Relaxed structures: WMo

In WMo, one W atom in 16 was replaced by V, Nb or Ta. All runs used one cell of 32 atoms, in which the atoms and the lattice relaxed.

WMo (Pm-3m), relaxed in HSE06:
{"group": "Pm-3m", "cell": {"a": 3.149}, "sites": [["Mo", "1a", 0, 0, 0], ["W", "1b", 0.5, 0.5, 0.5]]}

V substituting for W in WMo (Pm-3m), 1 in 16, relaxed in r2SCAN:
{"group": "Fm-3m", "cell": {"a": 12.616}, "sites": [["Mo", "32f", 0.1244, 0.1244, 0.1244], ["Mo", "32f", 0.125, 0.125, 0.375], ["V", "4a", 0, 0, 0], ["W", "4b", 0, 0, 0.5], ["W", "8c", 0.25, 0.25, 0.25], ["W", "24d", 0, 0.25, 0.25], ["W", "24e", 0, 0, 0.2491]]}

V substituting for W in WMo (Pm-3m), 1 in 16, relaxed in PBEsol:
{"group": "Fm-3m", "cell": {"a": 12.544}, "sites": [["Mo", "32f", 0.1244, 0.1244, 0.1244], ["Mo", "32f", 0.125, 0.125, 0.375], ["V", "4a", 0, 0, 0], ["W", "4b", 0, 0, 0.5], ["W", "8c", 0.25, 0.25, 0.25], ["W", "24d", 0, 0.25, 0.25], ["W", "24e", 0, 0, 0.2491]]}

V substituting for W in WMo (Pm-3m), 1 in 16, relaxed in r2SCAN+SOC:
{"group": "Fm-3m", "cell": {"a": 12.622}, "sites": [["Mo", "32f", 0.1244, 0.1244, 0.1244], ["Mo", "32f", 0.125, 0.125, 0.375], ["V", "4a", 0, 0, 0], ["W", "4b", 0, 0, 0.5], ["W", "8c", 0.25, 0.25, 0.25], ["W", "24d", 0, 0.25, 0.25], ["W", "24e", 0, 0, 0.2492]]}

V substituting for W in WMo (Pm-3m), 1 in 16, relaxed in HSE06:
{"group": "Fm-3m", "cell": {"a": 12.574}, "sites": [["Mo", "32f", 0.1243, 0.1243, 0.1243], ["Mo", "32f", 0.125, 0.125, 0.375], ["V", "4a", 0, 0, 0], ["W", "4b", 0, 0, 0.5], ["W", "8c", 0.25, 0.25, 0.25], ["W", "24d", 0, 0.25, 0.25], ["W", "24e", 0, 0, 0.2491]]}

Nb substituting for W in WMo (Pm-3m), 1 in 16, relaxed in r2SCAN:
{"group": "Fm-3m", "cell": {"a": 12.651}, "sites": [["Mo", "32f", 0.1248, 0.1248, 0.3752], ["Mo", "32f", 0.1258, 0.1258, 0.1258], ["Nb", "4a", 0, 0, 0], ["W", "4b", 0, 0, 0.5], ["W", "8c", 0.25, 0.25, 0.25], ["W", "24d", 0, 0.25, 0.25], ["W", "24e", 0, 0, 0.2506]]}

Nb substituting for W in WMo (Pm-3m), 1 in 16, relaxed in PBEsol:
{"group": "Fm-3m", "cell": {"a": 12.579}, "sites": [["Mo", "32f", 0.1248, 0.1248, 0.3752], ["Mo", "32f", 0.1256, 0.1256, 0.1256], ["Nb", "4a", 0, 0, 0], ["W", "4b", 0, 0, 0.5], ["W", "8c", 0.25, 0.25, 0.25], ["W", "24d", 0, 0.25, 0.25], ["W", "24e", 0, 0, 0.2506]]}

Nb substituting for W in WMo (Pm-3m), 1 in 16, relaxed in r2SCAN+SOC:
{"group": "Fm-3m", "cell": {"a": 12.656}, "sites": [["Mo", "32f", 0.1248, 0.1248, 0.3752], ["Mo", "32f", 0.1258, 0.1258, 0.1258], ["Nb", "4a", 0, 0, 0], ["W", "4b", 0, 0, 0.5], ["W", "8c", 0.25, 0.25, 0.25], ["W", "24d", 0, 0.25, 0.25], ["W", "24e", 0, 0, 0.2506]]}

Nb substituting for W in WMo (Pm-3m), 1 in 16, relaxed in HSE06:
{"group": "Fm-3m", "cell": {"a": 12.61}, "sites": [["Mo", "32f", 0.1248, 0.1248, 0.3752], ["Mo", "32f", 0.1258, 0.1258, 0.1258], ["Nb", "4a", 0, 0, 0], ["W", "4b", 0, 0, 0.5], ["W", "8c", 0.25, 0.25, 0.25], ["W", "24d", 0, 0.25, 0.25], ["W", "24e", 0, 0, 0.2506]]}

Ta substituting for W in WMo (Pm-3m), 1 in 16, relaxed in r2SCAN:
{"group": "Fm-3m", "cell": {"a": 12.651}, "sites": [["Mo", "32f", 0.1248, 0.1248, 0.3752], ["Mo", "32f", 0.1259, 0.1259, 0.1259], ["Ta", "4a", 0, 0, 0], ["W", "4b", 0, 0, 0.5], ["W", "8c", 0.25, 0.25, 0.25], ["W", "24d", 0, 0.25, 0.25], ["W", "24e", 0, 0, 0.2503]]}

Ta substituting for W in WMo (Pm-3m), 1 in 16, relaxed in PBEsol:
{"group": "Fm-3m", "cell": {"a": 12.579}, "sites": [["Mo", "32f", 0.1248, 0.1248, 0.3752], ["Mo", "32f", 0.1258, 0.1258, 0.1258], ["Ta", "4a", 0, 0, 0], ["W", "4b", 0, 0, 0.5], ["W", "8c", 0.25, 0.25, 0.25], ["W", "24d", 0, 0.25, 0.25], ["W", "24e", 0, 0, 0.2503]]}

Ta substituting for W in WMo (Pm-3m), 1 in 16, relaxed in r2SCAN+SOC:
{"group": "Fm-3m", "cell": {"a": 12.657}, "sites": [["Mo", "32f", 0.1248, 0.1248, 0.3752], ["Mo", "32f", 0.1259, 0.1259, 0.1259], ["Ta", "4a", 0, 0, 0], ["W", "4b", 0, 0, 0.5], ["W", "8c", 0.25, 0.25, 0.25], ["W", "24d", 0, 0.25, 0.25], ["W", "24e", 0, 0, 0.2503]]}

Ta substituting for W in WMo (Pm-3m), 1 in 16, relaxed in HSE06:
{"group": "Fm-3m", "cell": {"a": 12.611}, "sites": [["Mo", "32f", 0.1247, 0.1247, 0.3753], ["Mo", "32f", 0.126, 0.126, 0.126], ["Ta", "4a", 0, 0, 0], ["W", "4b", 0, 0, 0.5], ["W", "8c", 0.25, 0.25, 0.25], ["W", "24d", 0, 0.25, 0.25], ["W", "24e", 0, 0, 0.2504]]}
